Hf4Ti2SiGe3 (Amm2)

This crystal was built from Hf2TiSi2 (P4/mbm) by replacing 75% of the Si by Ge in an ordered pattern.

Method
Structure relaxed by r2SCAN in our DFT code. Relaxed separately: the hybrid HSE06 (our DFT code), PBEsol (our DFT code) and the machine-learned potential PET-OMat-S.

Computing times, on virtual CPUs of a shared AMD EPYC server
Method | k-points | One run
r2SCAN (our DFT code) | 5×5×9 | 2.7 min on 1 CPU
PBEsol (our DFT code) | 5×5×9 | 92 s on 1 CPU
SCAN+rVV10 (VASP) | 5×5×9 | not given
HSE06 (our DFT code) | 5×5×9 | 93 s on 8 CPUs
HISS (our DFT code) | 5×5×9 | 1.7 min on 8 CPUs
PET-OMat-S | n/a | under 1 s on 1 CPU
One run is the wall time to compute the 10-atom cell from scratch, at fixed geometry with those k-points, plus any analysis of its bands, orbitals and charges, which differs between methods.

HSE06 tends to make a metal's bands too wide and its moments too large, so a GGA is often nearer to measurement. The density of states is a broadened average over interpolated bands, and can be 20% or more from the value at the Fermi level itself.

Structure
The crystal is orthorhombic (Amm2). Its primitive cell in POSCAR format:
Hf4Ti2SiGe3
1.0
6.8809 0.0078 0
0.0078 6.8809 0
0 0 3.7377
Ge Si Ti Hf
3 1 2 4
Direct
0.3688 0.8678 0.5
0.6322 0.1312 0.5
0.1293 0.3707 0.5
0.8701 0.6299 0.5
0.9994 0.997 0.5
0.503 0.5006 0.5
0.167 0.6738 0
0.8262 0.333 0
0.3283 0.1717 0
0.6757 0.8243 0

Stability
At 0 K, PBEsol finds no imaginary vibration at the zone centre.

Properties
Property | r2SCAN | HSE06 | PBEsol | PET-OMat-S
Formation energy (eV/atom) | −0.770 | −0.784 | −0.782 | −0.715
Volume per atom (Å³) | 17.70 | 17.70 | 17.34 | 17.88
Bulk modulus (GPa) | 147 | n/a | 147 | 136
Density of states within 0.4 eV of E_F (states/eV per atom) | 0.71 | 0.56 | 0.78 | n/a
Shear modulus (GPa) | 100 | n/a | 97 | 78
Debye temperature from elasticity (K) | 402 | n/a | 395 | 357

It has no band gap in r2SCAN, and the states at the Fermi level are mainly Ti d and Hf d. It has none in HSE06 or HISS either.